Relaxed structures: BiCl3

In BiCl3, a fraction x of the Bi atoms was replaced by Y. Every composition used one cell of 16 atoms with 4 of these sites, and the atoms and the lattice relaxed.

BiCl3 (Pm-3m), relaxed in LDA (SIESTA):
{"group": "Pm-3m", "cell": {"a": 5.363}, "sites": [["Bi", "1a", 0, 0, 0], ["Cl", "3d", 0, 0, 0.5]]}

YBi3Cl12 (Im-3m), unstable to distortion according to a learned potential, relaxed in PBEsol (Quantum ESPRESSO):
{"group": "Im-3m", "cell": {"a": 10.674}, "sites": [["Bi", "6b", 0, 0, 0.5], ["Cl", "12d", 0, 0.25, 0.5], ["Cl", "12e", 0, 0, 0.2459], ["Y", "2a", 0, 0, 0]]}

YBi3Cl12 (Im-3m), unstable to distortion according to a learned potential, relaxed in LDA (SIESTA):
{"group": "Im-3m", "cell": {"a": 10.626}, "sites": [["Bi", "6b", 0, 0, 0.5], ["Cl", "12d", 0, 0.25, 0.5], ["Cl", "12e", 0, 0, 0.2442], ["Y", "2a", 0, 0, 0]]}

YBiCl6 (P4/mmm), relaxed in r2SCAN (VASP):
{"group": "P4/mmm", "cell": {"a": 7.542, "c": 5.331}, "sites": [["Bi", "1c", 0.5, 0.5, 0], ["Cl", "1b", 0, 0, 0.5], ["Cl", "1d", 0.5, 0.5, 0.5], ["Cl", "4j", 0.2465, 0.2465, 0], ["Y", "1a", 0, 0, 0]]}

YBiCl6 (P4/mmm), relaxed in PBEsol (Quantum ESPRESSO):
{"group": "P4/mmm", "cell": {"a": 7.497, "c": 5.3}, "sites": [["Bi", "1c", 0.5, 0.5, 0], ["Cl", "1b", 0, 0, 0.5], ["Cl", "1d", 0.5, 0.5, 0.5], ["Cl", "4j", 0.2459, 0.2459, 0], ["Y", "1a", 0, 0, 0]]}

YBiCl6 (P4/mmm), relaxed in LDA (SIESTA):
{"group": "P4/mmm", "cell": {"a": 7.436, "c": 5.261}, "sites": [["Bi", "1c", 0.5, 0.5, 0], ["Cl", "1b", 0, 0, 0.5], ["Cl", "1d", 0.5, 0.5, 0.5], ["Cl", "4j", 0.2442, 0.2442, 0], ["Y", "1a", 0, 0, 0]]}

Y3BiCl12 (Im-3m), unstable to distortion according to a learned potential, relaxed in PBEsol (Quantum ESPRESSO):
{"group": "Im-3m", "cell": {"a": 10.523}, "sites": [["Bi", "2a", 0, 0, 0], ["Cl", "12d", 0, 0.25, 0.5], ["Cl", "12e", 0, 0, 0.2541], ["Y", "6b", 0, 0, 0.5]]}

Y3BiCl12 (Im-3m), unstable to distortion according to a learned potential, relaxed in LDA (SIESTA):
{"group": "Im-3m", "cell": {"a": 10.406}, "sites": [["Bi", "2a", 0, 0, 0], ["Cl", "12d", 0, 0.25, 0.5], ["Cl", "12e", 0, 0, 0.2558], ["Y", "6b", 0, 0, 0.5]]}

YCl3 (Pm-3m), relaxed in r2SCAN (VASP):
{"group": "Pm-3m", "cell": {"a": 5.261}, "sites": [["Cl", "3d", 0, 0, 0.5], ["Y", "1a", 0, 0, 0]]}

YCl3 (Pm-3m), relaxed in PBEsol (Quantum ESPRESSO):
{"group": "Pm-3m", "cell": {"a": 5.22}, "sites": [["Cl", "3d", 0, 0, 0.5], ["Y", "1a", 0, 0, 0]]}

YCl3 (Pm-3m), relaxed in LDA (SIESTA):
{"group": "Pm-3m", "cell": {"a": 5.144}, "sites": [["Cl", "3d", 0, 0, 0.5], ["Y", "1a", 0, 0, 0]]}
